Relaxed structures: Cu3AsSe4

One point defect at a time was put into Cu3AsSe4: Cu vacancy (site 1 of 2); Cu-on-As antisite; Se interstitial. The perfect cell has 32 atoms. Its lattice was held, and the atoms relaxed.

Cu3AsSe4 (Pmn21), relaxed in r2SCAN:
{"group": "Pmn2_1", "cell": {"a": 7.814, "b": 6.763, "c": 6.463}, "sites": [["As", "2a", 0, 0.8315, 0.4983], ["Cu", "2a", 0, 0.1612, 0.9994], ["Cu", "4b", 0.2489, 0.3273, 0.4929], ["Se", "2a", 0, 0.1664, 0.6275], ["Se", "2a", 0, 0.8271, 0.1216], ["Se", "4b", 0.2463, 0.3405, 0.1236]]}

Cu3AsSe4 (Pmn21), relaxed in PBEsol:
{"group": "Pmn2_1", "cell": {"a": 7.767, "b": 6.703, "c": 6.425}, "sites": [["As", "2a", 0, 0.8313, 0.4984], ["Cu", "2a", 0, 0.1619, 0.9983], ["Cu", "4b", 0.2488, 0.3277, 0.4934], ["Se", "2a", 0, 0.1721, 0.6293], ["Se", "2a", 0, 0.8282, 0.1154], ["Se", "4b", 0.2418, 0.3421, 0.1259]]}

A neutral Cu vacancy (site 1 of 2) in Cu3AsSe4 (Pmn21), 32-atom cell, relaxed in r2SCAN:
31
Lattice="0 6.7634 6.4633 0 -6.7634 6.4633 7.8142 0 6.4633" pbc="T T T"
Se 0 -1.127 2.441
As 0 1.155 3.288
Se 3.898 1.118 5.643
Se 0 -5.575 5.714
Se 1.973 -2.27 5.692
Se 0 1.028 5.656
Cu 1.986 -4.515 6.505
As 3.913 -1.173 6.455
Cu 1.893 2.199 6.475
Cu 0 5.689 6.507
Se 0 -1.05 8.789
Se 1.976 -4.446 8.902
Se 3.906 -1.178 8.901
Se 1.963 2.292 8.881
Se 5.839 2.318 8.902
Se 3.908 5.585 8.901
Cu 3.908 -5.671 9.7
Cu 1.89 -2.169 9.721
As 0 1.105 9.73
Cu 3.906 1.092 9.7
Cu 5.924 4.594 9.721
Cu 5.856 -2.234 9.772
Cu 1.959 4.529 9.772
Se 1.89 -2.31 12.116
Se 3.916 1.118 12.107
Se 5.925 4.454 12.116
Se 5.841 -2.27 12.155
As 3.902 -1.173 12.918
Cu 5.922 2.199 12.938
Cu 5.828 -4.515 12.968
Se 5.851 2.292 15.345

A neutral Cu vacancy (site 1 of 2) in Cu3AsSe4 (Pmn21), 32-atom cell, relaxed in PBEsol:
31
Lattice="0 6.7034 6.4251 0 -6.7034 6.4251 7.7671 0 6.4251" pbc="T T T"
Se 0 -1.151 2.418
As 0 1.138 3.272
Se 3.872 1.144 5.606
Se 0 -5.538 5.713
Se 1.922 -2.238 5.664
Se 0 0.955 5.664
As 3.898 -1.16 6.417
Cu 1.864 2.165 6.437
Cu 1.971 -4.468 6.462
Cu 0 5.621 6.464
Se 0 -1.054 8.685
Se 1.987 -4.396 8.84
Se 1.975 2.289 8.82
Se 5.78 2.307 8.84
Se 3.88 -1.161 8.882
Se 3.887 5.543 8.882
Cu 3.886 -5.611 9.648
Cu 1.866 -2.145 9.649
Cu 3.881 1.092 9.648
Cu 5.901 4.559 9.649
Cu 5.819 -2.208 9.726
As 0 1.1 9.673
Cu 1.948 4.495 9.726
Se 1.849 -2.316 12.022
Se 3.896 1.144 12.031
Se 5.918 4.388 12.022
Se 5.845 -2.238 12.089
As 3.87 -1.16 12.843
Cu 5.796 -4.468 12.887
Cu 5.904 2.165 12.862
Se 5.792 2.289 15.245

A neutral Cu-on-As antisite in Cu3AsSe4 (Pmn21), 32-atom cell, relaxed in r2SCAN:
32
Lattice="0 6.7634 6.4633 0 -6.7634 6.4633 7.8142 0 6.4633" pbc="T T T"
Se 0 -1.064 2.417
Cu 0 1.149 3.247
Se 1.908 -2.272 5.643
Se 0 1.188 5.615
Se 3.894 1.158 5.633
Se 0 -5.614 5.707
Cu 1.972 -4.513 6.538
As 3.91 -1.13 6.473
Cu 0 -1.017 6.489
Cu 1.915 2.193 6.523
Cu 0 5.62 6.523
Se 1.94 -4.51 8.899
Se 0 -1.174 8.895
Se 3.926 -1.149 8.937
Se 2.001 2.29 8.906
Se 5.875 2.254 8.899
Se 3.888 5.614 8.937
Cu 3.868 -5.639 9.695
Cu 1.975 -2.285 9.704
Cu 5.92 -2.212 9.696
As 0 1.118 9.727
Cu 3.946 1.124 9.695
Cu 5.839 4.478 9.704
Cu 1.894 4.552 9.696
Se 1.927 -2.323 12.106
Se 5.906 -2.272 12.106
Se 3.92 1.158 12.096
Se 5.887 4.44 12.106
As 3.904 -1.13 12.936
Cu 5.842 -4.513 13.001
Cu 5.9 2.193 12.986
Se 5.813 2.29 15.37

A neutral Cu-on-As antisite in Cu3AsSe4 (Pmn21), 32-atom cell, relaxed in PBEsol:
32
Lattice="0 6.7034 6.4251 0 -6.7034 6.4251 7.7671 0 6.4251" pbc="T T T"
Se 0 -1.063 2.399
Cu 0 1.134 3.224
Se 1.872 -2.261 5.601
Se 0 1.172 5.577
Se 3.873 1.185 5.592
Se 0 -5.569 5.703
As 3.889 -1.117 6.435
Cu 1.957 -4.471 6.495
Cu 0 -1.015 6.454
Cu 1.904 2.169 6.483
Cu 0 5.567 6.478
Se 1.925 -4.469 8.845
Se 0 -1.198 8.83
Se 5.842 2.234 8.845
Se 2.011 2.279 8.84
Se 3.905 -1.136 8.917
Se 3.862 5.568 8.917
Cu 3.846 -5.586 9.641
Cu 5.883 -2.197 9.643
Cu 3.921 1.117 9.641
Cu 1.884 4.506 9.643
Cu 1.964 -2.256 9.651
As 0 1.104 9.668
Cu 5.803 4.447 9.651
Se 1.889 -2.316 12.026
Se 5.895 -2.261 12.026
Se 3.894 1.185 12.017
Se 5.878 4.387 12.026
Cu 5.81 -4.471 12.921
As 3.879 -1.117 12.861
Cu 5.863 2.169 12.908
Se 5.756 2.279 15.265

A neutral Se interstitial in Cu3AsSe4 (Pmn21), 32-atom cell, relaxed in r2SCAN:
33
Lattice="0 6.7634 6.4633 0 -6.7634 6.4633 7.8142 0 6.4633" pbc="T T T"
Se 0.098 -0.996 2.42
As 0.137 1.266 3.274
Se 0.997 3.86 5.301
Se 1.898 -2.145 5.608
Se 3.883 1.172 5.612
Se 0.009 -5.468 5.69
Cu 2.008 -4.35 6.431
As 3.912 -1.09 6.45
Cu 1.806 1.989 6.479
Cu 0.265 5.806 6.508
Cu 0.031 -1.188 6.666
Se 2.179 -4.263 8.786
Se 5.982 2.433 8.844
Se 2.027 2.453 8.802
Se 4.002 -0.905 8.887
Se 0.101 -0.992 8.989
Se 4.072 5.744 8.96
Cu 3.981 -5.482 9.658
Cu 5.91 -2.065 9.695
As 0.081 1.302 9.72
Cu 3.999 1.42 9.672
Cu 2.074 4.688 9.696
Cu 5.969 4.621 9.806
Cu 2.186 -2.047 9.894
Se 2.637 -0.703 12.034
Se 3.994 1.437 12.033
Se 5.98 -2.218 12.099
Se 7.628 0.926 12.162
Se 5.997 4.647 12.198
Cu 5.842 -4.478 12.924
Cu 5.96 2.385 12.984
As 3.924 -2.28 13.362
Se 5.924 2.45 15.355

A neutral Se interstitial in Cu3AsSe4 (Pmn21), 32-atom cell, relaxed in PBEsol:
33
Lattice="0 6.7034 6.4251 0 -6.7034 6.4251 7.7671 0 6.4251" pbc="T T T"
Se 0.094 -0.961 2.4
As 0.156 1.329 3.283
Se 0.922 3.756 5.197
Se 1.851 -2.152 5.546
Se 3.889 1.19 5.56
Se 0.005 -5.437 5.687
Cu 2.006 -4.334 6.367
As 3.875 -1.09 6.414
Cu 1.85 2.001 6.447
Cu 0.249 5.713 6.461
Cu 0.018 -1.246 6.663
Se 2.207 -4.185 8.707
Se 2.061 2.469 8.746
Se 5.906 2.451 8.778
Se 3.978 -0.862 8.866
Se 4.032 5.722 8.905
Se 0.099 -1.012 8.964
Cu 3.967 -5.413 9.606
Cu 5.884 -2.016 9.618
Cu 3.981 1.415 9.632
Cu 2.046 4.682 9.624
As 0.087 1.316 9.662
Cu 2.18 -2.015 9.84
Cu 5.908 4.608 9.752
Se 5.928 -2.165 11.999
Se 2.565 -0.755 11.965
Se 3.979 1.377 11.97
Se 5.975 4.564 12.12
Se 7.646 0.88 12.167
Cu 5.817 -4.399 12.841
Cu 5.949 2.315 12.9
As 3.88 -2.345 13.306
Se 5.867 2.459 15.249
